Relaxed structures: ZnTiNb2O8

In ZnTiNb2O8, one Zn atom in 4 was replaced by Al, Cd or In. All runs used one cell of 48 atoms, in which the atoms and the lattice relaxed.

ZnTiNb2O8 (P2), relaxed in r2SCAN+D3(BJ)-ATM:
{"group": "P2", "cell": {"a": 4.693, "b": 5.669, "c": 4.949, "beta": 91.57}, "sites": [["Nb", "1b", 0, 0.6235, 0.5], ["Nb", "1d", 0.5, 0.1165, 0.5], ["O", "2e", 0.2255, 0.9187, 0.3395], ["O", "2e", 0.2429, 0.6856, 0.8198], ["O", "2e", 0.2629, 0.4273, 0.3193], ["O", "2e", 0.2901, 0.2091, 0.814], ["Ti", "1c", 0.5, 0.4797, 0], ["Zn", "1a", 0, 0.0063, 0]]}

ZnTiNb2O8 (P2), relaxed in HISS:
{"group": "P2", "cell": {"a": 4.67, "b": 5.644, "c": 4.934, "beta": 91.62}, "sites": [["Nb", "1b", 0, 0.6256, 0.5], ["Nb", "1d", 0.5, 0.1185, 0.5], ["O", "2e", 0.2259, 0.9191, 0.3432], ["O", "2e", 0.2426, 0.6815, 0.819], ["O", "2e", 0.2627, 0.4284, 0.3204], ["O", "2e", 0.2937, 0.2089, 0.8133], ["Ti", "1c", 0.5, 0.4792, 0], ["Zn", "1a", 0, 0.0086, 0]]}

ZnTiNb2O8 (P2), relaxed in HSE06:
{"group": "P2", "cell": {"a": 4.688, "b": 5.684, "c": 4.951, "beta": 91.6}, "sites": [["Nb", "1b", 0, 0.6244, 0.5], ["Nb", "1d", 0.5, 0.1175, 0.5], ["O", "2e", 0.2262, 0.9196, 0.3431], ["O", "2e", 0.2425, 0.6812, 0.8192], ["O", "2e", 0.2619, 0.4293, 0.3201], ["O", "2e", 0.2944, 0.2092, 0.8132], ["Ti", "1c", 0.5, 0.4792, 0], ["Zn", "1a", 0, 0.0076, 0]]}

Al substituting for Zn in ZnTiNb2O8 (P2), 1 in 4, spin-polarized, relaxed in r2SCAN:
{"group": "C2", "cell": {"a": 13.5, "b": 11.295, "c": 9.366, "beta": 132.83}, "sites": [["Al", "2a", 0, 0.9843, 0], ["Nb", "4c", 0.246, 0.0596, 0.4907], ["Nb", "4c", 0.2484, 0.3086, 0.746], ["Nb", "4c", 0.2487, 0.8164, 0.7492], ["Nb", "4c", 0.2495, 0.0582, 0.0019], ["O", "4c", 0.0831, 0.0937, 0.2169], ["O", "4c", 0.0838, 0.8502, 0.1958], ["O", "4c", 0.0883, 0.3405, 0.2082], ["O", "4c", 0.0889, 0.844, 0.7114], ["O", "4c", 0.0909, 0.604, 0.7366], ["O", "4c", 0.0946, 0.1051, 0.7386], ["O", "4c", 0.0956, 0.3447, 0.7196], ["O", "4c", 0.0973, 0.6065, 0.242], ["O", "4c", 0.1573, 0.2127, 0.5205], ["O", "4c", 0.1593, 0.7129, 0.0285], ["O", "4c", 0.1601, 0.9635, 0.0523], ["O", "4c", 0.1635, 0.7141, 0.5317], ["O", "4c", 0.1649, 0.2137, 0.0329], ["O", "4c", 0.1689, 0.4618, 0.056], ["O", "4c", 0.1693, 0.961, 0.5537], ["O", "4c", 0.1694, 0.4589, 0.5564], ["Ti", "4c", 0.0004, 0.7391, 0.2502], ["Ti", "4c", 0.0047, 0.2406, 0.7587], ["Zn", "2a", 0, 0.5065, 0], ["Zn", "2b", 0, 0.0031, 0.5], ["Zn", "2b", 0, 0.5012, 0.5]]}

Al substituting for Zn in ZnTiNb2O8 (P2), 1 in 4, spin-polarized, relaxed in PBEsol:
{"group": "C2", "cell": {"a": 13.47, "b": 11.253, "c": 9.344, "beta": 132.82}, "sites": [["Al", "2a", 0, 0.984, 0], ["Nb", "4c", 0.2461, 0.0607, 0.4905], ["Nb", "4c", 0.2482, 0.3084, 0.7463], ["Nb", "4c", 0.249, 0.8175, 0.7494], ["Nb", "4c", 0.2499, 0.5591, 0.997], ["O", "4c", 0.0825, 0.0939, 0.2167], ["O", "4c", 0.0834, 0.8501, 0.1954], ["O", "4c", 0.0881, 0.3402, 0.2079], ["O", "4c", 0.0885, 0.8436, 0.711], ["O", "4c", 0.0895, 0.6038, 0.7351], ["O", "4c", 0.0948, 0.1051, 0.7383], ["O", "4c", 0.0955, 0.3448, 0.7194], ["O", "4c", 0.0973, 0.6068, 0.2411], ["O", "4c", 0.1572, 0.2127, 0.5199], ["O", "4c", 0.1593, 0.7128, 0.0271], ["O", "4c", 0.1611, 0.963, 0.0534], ["O", "4c", 0.164, 0.714, 0.5313], ["O", "4c", 0.1659, 0.2131, 0.0333], ["O", "4c", 0.1689, 0.4616, 0.0563], ["O", "4c", 0.1694, 0.9611, 0.5541], ["O", "4c", 0.1703, 0.4585, 0.5573], ["Ti", "4c", 0.0013, 0.7394, 0.2512], ["Ti", "4c", 0.0049, 0.24, 0.7592], ["Zn", "2a", 0, 0.5068, 0], ["Zn", "2b", 0, 0.0035, 0.5], ["Zn", "2b", 0, 0.5004, 0.5]]}

Al substituting for Zn in ZnTiNb2O8 (P2), 1 in 4, spin-polarized, relaxed in r2SCAN+D3(BJ)-ATM:
{"group": "C2", "cell": {"a": 13.478, "b": 11.26, "c": 9.353, "beta": 132.84}, "sites": [["Al", "2a", 0, 0.9844, 0], ["Nb", "4c", 0.2459, 0.0594, 0.4905], ["Nb", "4c", 0.2483, 0.3082, 0.746], ["Nb", "4c", 0.2484, 0.8163, 0.7491], ["Nb", "4c", 0.2496, 0.058, 0.0021], ["O", "4c", 0.0829, 0.094, 0.2165], ["O", "4c", 0.0839, 0.8504, 0.1959], ["O", "4c", 0.0882, 0.3411, 0.2083], ["O", "4c", 0.0889, 0.8447, 0.7114], ["O", "4c", 0.0909, 0.6041, 0.7362], ["O", "4c", 0.095, 0.1055, 0.7385], ["O", "4c", 0.0956, 0.3453, 0.7198], ["O", "4c", 0.0976, 0.6067, 0.2418], ["O", "4c", 0.1569, 0.2124, 0.52], ["O", "4c", 0.1591, 0.7126, 0.0281], ["O", "4c", 0.16, 0.9632, 0.0523], ["O", "4c", 0.1635, 0.7136, 0.5318], ["O", "4c", 0.1648, 0.2134, 0.0328], ["O", "4c", 0.1685, 0.4616, 0.0557], ["O", "4c", 0.1689, 0.9607, 0.5533], ["O", "4c", 0.1692, 0.4585, 0.5562], ["Ti", "4c", 0.0006, 0.7391, 0.2503], ["Ti", "4c", 0.0046, 0.241, 0.7589], ["Zn", "2a", 0, 0.5063, 0], ["Zn", "2b", 0, 0.0035, 0.5], ["Zn", "2b", 0, 0.501, 0.5]]}

Cd substituting for Zn in ZnTiNb2O8 (P2), 1 in 4, relaxed in r2SCAN:
{"group": "C2", "cell": {"a": 13.526, "b": 11.425, "c": 9.444, "beta": 132.47}, "sites": [["Cd", "2a", 0, 0.0052, 0], ["Nb", "4c", 0.2452, 0.5575, 0.4905], ["Nb", "4c", 0.2468, 0.56, 0.0027], ["Nb", "4c", 0.2478, 0.3089, 0.2496], ["Nb", "4c", 0.2482, 0.3128, 0.7493], ["O", "4c", 0.085, 0.3397, 0.7044], ["O", "4c", 0.0904, 0.6043, 0.2353], ["O", "4c", 0.0915, 0.3435, 0.2148], ["O", "4c", 0.0918, 0.1027, 0.7396], ["O", "4c", 0.0923, 0.8398, 0.2142], ["O", "4c", 0.0925, 0.8418, 0.7134], ["O", "4c", 0.0926, 0.6056, 0.7392], ["O", "4c", 0.1028, 0.1113, 0.2556], ["O", "4c", 0.1567, 0.2134, 0.0271], ["O", "4c", 0.1567, 0.7152, 0.5252], ["O", "4c", 0.1606, 0.2139, 0.5337], ["O", "4c", 0.1608, 0.7149, 0.0294], ["O", "4c", 0.1689, 0.4591, 0.0589], ["O", "4c", 0.17, 0.4606, 0.5576], ["O", "4c", 0.1703, 0.9592, 0.5584], ["O", "4c", 0.1843, 0.9557, 0.0629], ["Ti", "4c", 0.0018, 0.741, 0.7491], ["Ti", "4c", 0.0019, 0.2396, 0.2546], ["Zn", "2a", 0, 0.5026, 0], ["Zn", "2b", 0, 0.0016, 0.5], ["Zn", "2b", 0, 0.505, 0.5]]}

Cd substituting for Zn in ZnTiNb2O8 (P2), 1 in 4, relaxed in PBEsol:
{"group": "C2", "cell": {"a": 13.484, "b": 11.384, "c": 9.414, "beta": 132.41}, "sites": [["Cd", "2a", 0, 0.0038, 0], ["Nb", "4c", 0.2454, 0.5585, 0.4908], ["Nb", "4c", 0.247, 0.5612, 0.0029], ["Nb", "4c", 0.2474, 0.3129, 0.7487], ["Nb", "4c", 0.2483, 0.3091, 0.2497], ["O", "4c", 0.0844, 0.3398, 0.7032], ["O", "4c", 0.0899, 0.6042, 0.2346], ["O", "4c", 0.0912, 0.3438, 0.2139], ["O", "4c", 0.0913, 0.1028, 0.7385], ["O", "4c", 0.0923, 0.8422, 0.713], ["O", "4c", 0.0924, 0.6056, 0.7383], ["O", "4c", 0.0925, 0.8396, 0.2143], ["O", "4c", 0.102, 0.1111, 0.2536], ["O", "4c", 0.1571, 0.7149, 0.5248], ["O", "4c", 0.1571, 0.2134, 0.0263], ["O", "4c", 0.1608, 0.7148, 0.0288], ["O", "4c", 0.1609, 0.2133, 0.5327], ["O", "4c", 0.1695, 0.459, 0.0597], ["O", "4c", 0.1705, 0.4602, 0.558], ["O", "4c", 0.1706, 0.9589, 0.5587], ["O", "4c", 0.1849, 0.9555, 0.0637], ["Ti", "4c", 0.0015, 0.7407, 0.7493], ["Ti", "4c", 0.0022, 0.2395, 0.254], ["Zn", "2a", 0, 0.502, 0], ["Zn", "2b", 0, 0.0019, 0.5], ["Zn", "2b", 0, 0.5052, 0.5]]}

Cd substituting for Zn in ZnTiNb2O8 (P2), 1 in 4, relaxed in r2SCAN+D3(BJ)-ATM:
{"group": "C2", "cell": {"a": 13.499, "b": 11.385, "c": 9.43, "beta": 132.45}, "sites": [["Cd", "2a", 0, 0.0059, 0], ["Nb", "4c", 0.245, 0.5575, 0.4901], ["Nb", "4c", 0.2469, 0.5599, 0.003], ["Nb", "4c", 0.2474, 0.3083, 0.2496], ["Nb", "4c", 0.2485, 0.3128, 0.7493], ["O", "4c", 0.085, 0.3402, 0.7042], ["O", "4c", 0.0902, 0.6045, 0.2347], ["O", "4c", 0.0914, 0.3444, 0.2149], ["O", "4c", 0.0914, 0.1026, 0.7389], ["O", "4c", 0.0921, 0.8405, 0.2142], ["O", "4c", 0.0929, 0.8423, 0.7135], ["O", "4c", 0.0929, 0.6056, 0.739], ["O", "4c", 0.1036, 0.112, 0.2555], ["O", "4c", 0.1561, 0.7149, 0.5244], ["O", "4c", 0.1562, 0.2129, 0.0264], ["O", "4c", 0.1605, 0.2135, 0.5336], ["O", "4c", 0.1608, 0.7145, 0.0294], ["O", "4c", 0.1689, 0.4586, 0.0589], ["O", "4c", 0.1699, 0.4603, 0.5574], ["O", "4c", 0.1701, 0.9588, 0.5581], ["O", "4c", 0.1839, 0.9553, 0.0625], ["Ti", "4c", 0.0019, 0.2397, 0.2548], ["Ti", "4c", 0.0022, 0.7411, 0.7494], ["Zn", "2a", 0, 0.5023, 0], ["Zn", "2b", 0, 0.001, 0.5], ["Zn", "2b", 0, 0.5048, 0.5]]}

Cd substituting for Zn in ZnTiNb2O8 (P2), 1 in 4, relaxed in HISS:
{"group": "C2", "cell": {"a": 13.456, "b": 11.349, "c": 9.381, "beta": 132.44}, "sites": [["Cd", "2a", 0, 0.004, 0], ["Nb", "4c", 0.2458, 0.5587, 0.4918], ["Nb", "4c", 0.2467, 0.5611, 0.0021], ["Nb", "4c", 0.2474, 0.3138, 0.7486], ["Nb", "4c", 0.2485, 0.3111, 0.2497], ["O", "4c", 0.0855, 0.3379, 0.705], ["O", "4c", 0.091, 0.6043, 0.2374], ["O", "4c", 0.0916, 0.3408, 0.2143], ["O", "4c", 0.0919, 0.8401, 0.7129], ["O", "4c", 0.0922, 0.6055, 0.7404], ["O", "4c", 0.0924, 0.1028, 0.7412], ["O", "4c", 0.0927, 0.8382, 0.214], ["O", "4c", 0.1013, 0.1099, 0.2556], ["O", "4c", 0.1583, 0.7156, 0.5268], ["O", "4c", 0.1583, 0.214, 0.0285], ["O", "4c", 0.1612, 0.2142, 0.5339], ["O", "4c", 0.1613, 0.7154, 0.0299], ["O", "4c", 0.1703, 0.4596, 0.0601], ["O", "4c", 0.1715, 0.4606, 0.5588], ["O", "4c", 0.1721, 0.9596, 0.5599], ["O", "4c", 0.1854, 0.9564, 0.0641], ["Ti", "4c", 0.0009, 0.7406, 0.7491], ["Ti", "4c", 0.0018, 0.2389, 0.2537], ["Zn", "2a", 0, 0.5035, 0], ["Zn", "2b", 0, 0.0028, 0.5], ["Zn", "2b", 0, 0.5064, 0.5]]}

Cd substituting for Zn in ZnTiNb2O8 (P2), 1 in 4, relaxed in HSE06:
{"group": "C2", "cell": {"a": 13.504, "b": 11.427, "c": 9.418, "beta": 132.45}, "sites": [["Cd", "2a", 0, 0.0048, 0], ["Nb", "4c", 0.2459, 0.5581, 0.4918], ["Nb", "4c", 0.2466, 0.5605, 0.0019], ["Nb", "4c", 0.2475, 0.3103, 0.2494], ["Nb", "4c", 0.249, 0.3129, 0.7496], ["O", "4c", 0.0857, 0.338, 0.7052], ["O", "4c", 0.0914, 0.3411, 0.2143], ["O", "4c", 0.0915, 0.6046, 0.2381], ["O", "4c", 0.0921, 0.8401, 0.713], ["O", "4c", 0.0921, 0.6055, 0.7405], ["O", "4c", 0.0925, 0.8381, 0.214], ["O", "4c", 0.0927, 0.1029, 0.742], ["O", "4c", 0.1016, 0.1104, 0.2564], ["O", "4c", 0.1579, 0.716, 0.5271], ["O", "4c", 0.1579, 0.2144, 0.0286], ["O", "4c", 0.1606, 0.2149, 0.5341], ["O", "4c", 0.1609, 0.7155, 0.0296], ["O", "4c", 0.1702, 0.4598, 0.0599], ["O", "4c", 0.1717, 0.4607, 0.5587], ["O", "4c", 0.172, 0.9597, 0.5598], ["O", "4c", 0.1855, 0.9564, 0.0643], ["Ti", "4c", 0.0011, 0.2394, 0.2541], ["Ti", "4c", 0.0016, 0.7404, 0.7482], ["Zn", "2a", 0, 0.5042, 0], ["Zn", "2b", 0, 0.0019, 0.5], ["Zn", "2b", 0, 0.5041, 0.5]]}

In substituting for Zn in ZnTiNb2O8 (P2), 1 in 4, spin-polarized, relaxed in r2SCAN:
{"group": "C2", "cell": {"a": 13.57, "b": 11.393, "c": 9.425, "beta": 132.6}, "sites": [["In", "2a", 0, 0.9938, 0], ["Nb", "4c", 0.2427, 0.311, 0.7435], ["Nb", "4c", 0.2458, 0.5582, 0.4925], ["Nb", "4c", 0.2468, 0.5617, 0.0031], ["Nb", "4c", 0.2488, 0.8111, 0.7486], ["O", "4c", 0.0873, 0.3416, 0.7089], ["O", "4c", 0.0905, 0.8429, 0.7117], ["O", "4c", 0.091, 0.8434, 0.2084], ["O", "4c", 0.0912, 0.3424, 0.2126], ["O", "4c", 0.0916, 0.6058, 0.7385], ["O", "4c", 0.0919, 0.6036, 0.236], ["O", "4c", 0.0933, 0.1039, 0.7386], ["O", "4c", 0.095, 0.1046, 0.2413], ["O", "4c", 0.159, 0.2135, 0.0293], ["O", "4c", 0.1597, 0.7143, 0.5273], ["O", "4c", 0.1606, 0.2122, 0.5284], ["O", "4c", 0.1615, 0.7153, 0.0304], ["O", "4c", 0.1691, 0.4599, 0.0577], ["O", "4c", 0.1696, 0.4606, 0.5571], ["O", "4c", 0.1704, 0.9602, 0.5571], ["O", "4c", 0.1782, 0.9594, 0.0598], ["Ti", "4c", 0.0006, 0.2403, 0.248], ["Ti", "4c", 0.0011, 0.7407, 0.7502], ["Zn", "2a", 0, 0.4989, 0], ["Zn", "2b", 0, 0.0021, 0.5], ["Zn", "2b", 0, 0.5067, 0.5]]}

In substituting for Zn in ZnTiNb2O8 (P2), 1 in 4, spin-polarized, relaxed in PBEsol:
{"group": "C2", "cell": {"a": 13.534, "b": 11.348, "c": 9.401, "beta": 132.56}, "sites": [["In", "2a", 0, 0.9939, 0], ["Nb", "4c", 0.2428, 0.3115, 0.7435], ["Nb", "4c", 0.2457, 0.5594, 0.4921], ["Nb", "4c", 0.2468, 0.563, 0.003], ["Nb", "4c", 0.2493, 0.8115, 0.7487], ["O", "4c", 0.0863, 0.3418, 0.7069], ["O", "4c", 0.0899, 0.843, 0.7107], ["O", "4c", 0.0907, 0.3426, 0.2114], ["O", "4c", 0.0907, 0.8427, 0.208], ["O", "4c", 0.091, 0.6056, 0.7373], ["O", "4c", 0.0911, 0.6035, 0.2349], ["O", "4c", 0.0926, 0.1038, 0.7376], ["O", "4c", 0.0949, 0.105, 0.2411], ["O", "4c", 0.1593, 0.2134, 0.0286], ["O", "4c", 0.1599, 0.7142, 0.5266], ["O", "4c", 0.1608, 0.212, 0.5279], ["O", "4c", 0.1617, 0.7154, 0.0295], ["O", "4c", 0.17, 0.4596, 0.0586], ["O", "4c", 0.1706, 0.4602, 0.5581], ["O", "4c", 0.1709, 0.9598, 0.5578], ["O", "4c", 0.1792, 0.959, 0.0608], ["Ti", "4c", 0.0005, 0.2402, 0.2483], ["Ti", "4c", 0.0012, 0.7406, 0.7497], ["Zn", "2a", 0, 0.4986, 0], ["Zn", "2b", 0, 0.0016, 0.5], ["Zn", "2b", 0, 0.5056, 0.5]]}

In substituting for Zn in ZnTiNb2O8 (P2), 1 in 4, spin-polarized, relaxed in r2SCAN+D3(BJ)-ATM:
{"group": "C2", "cell": {"a": 13.546, "b": 11.358, "c": 9.412, "beta": 132.61}, "sites": [["In", "2a", 0, 0.9942, 0], ["Nb", "4c", 0.2427, 0.3109, 0.7435], ["Nb", "4c", 0.2457, 0.5581, 0.4924], ["Nb", "4c", 0.2468, 0.5616, 0.0032], ["Nb", "4c", 0.2487, 0.8108, 0.7486], ["O", "4c", 0.0871, 0.3423, 0.7088], ["O", "4c", 0.0905, 0.8435, 0.7117], ["O", "4c", 0.0912, 0.8437, 0.2086], ["O", "4c", 0.0913, 0.343, 0.2129], ["O", "4c", 0.0918, 0.6037, 0.2355], ["O", "4c", 0.0918, 0.6059, 0.7382], ["O", "4c", 0.0933, 0.1042, 0.7381], ["O", "4c", 0.0952, 0.1049, 0.2413], ["O", "4c", 0.1587, 0.2131, 0.0288], ["O", "4c", 0.1595, 0.7139, 0.5271], ["O", "4c", 0.1604, 0.2118, 0.5281], ["O", "4c", 0.1613, 0.715, 0.0302], ["O", "4c", 0.1689, 0.4596, 0.0575], ["O", "4c", 0.1694, 0.4604, 0.557], ["O", "4c", 0.1701, 0.9598, 0.5568], ["O", "4c", 0.178, 0.959, 0.0595], ["Ti", "4c", 0.0007, 0.2408, 0.2482], ["Ti", "4c", 0.0011, 0.7406, 0.7502], ["Zn", "2a", 0, 0.4987, 0], ["Zn", "2b", 0, 0.0022, 0.5], ["Zn", "2b", 0, 0.5064, 0.5]]}

In substituting for Zn in ZnTiNb2O8 (P2), 1 in 4, spin-polarized, relaxed in HSE06:
{"group": "C2", "cell": {"a": 13.536, "b": 11.386, "c": 9.399, "beta": 132.54}, "sites": [["In", "2a", 0, 0.9933, 0], ["Nb", "4c", 0.2428, 0.3112, 0.7436], ["Nb", "4c", 0.2462, 0.5589, 0.4935], ["Nb", "4c", 0.2469, 0.5622, 0.0028], ["Nb", "4c", 0.2486, 0.8118, 0.7485], ["O", "4c", 0.0879, 0.34, 0.7094], ["O", "4c", 0.0907, 0.8424, 0.2075], ["O", "4c", 0.0907, 0.8414, 0.7116], ["O", "4c", 0.0909, 0.3406, 0.2118], ["O", "4c", 0.0918, 0.6058, 0.7404], ["O", "4c", 0.0926, 0.6038, 0.2386], ["O", "4c", 0.0937, 0.1039, 0.7408], ["O", "4c", 0.0944, 0.104, 0.2418], ["O", "4c", 0.1594, 0.2145, 0.0302], ["O", "4c", 0.1601, 0.7151, 0.5285], ["O", "4c", 0.1605, 0.2131, 0.5287], ["O", "4c", 0.1616, 0.7158, 0.0311], ["O", "4c", 0.1707, 0.4605, 0.0589], ["O", "4c", 0.1712, 0.4609, 0.5581], ["O", "4c", 0.1722, 0.9606, 0.5583], ["O", "4c", 0.179, 0.9601, 0.0609], ["Ti", "4c", 0.0004, 0.24, 0.2474], ["Ti", "4c", 0.0009, 0.7403, 0.7504], ["Zn", "2a", 0, 0.499, 0], ["Zn", "2b", 0, 0.0024, 0.5], ["Zn", "2b", 0, 0.507, 0.5]]}
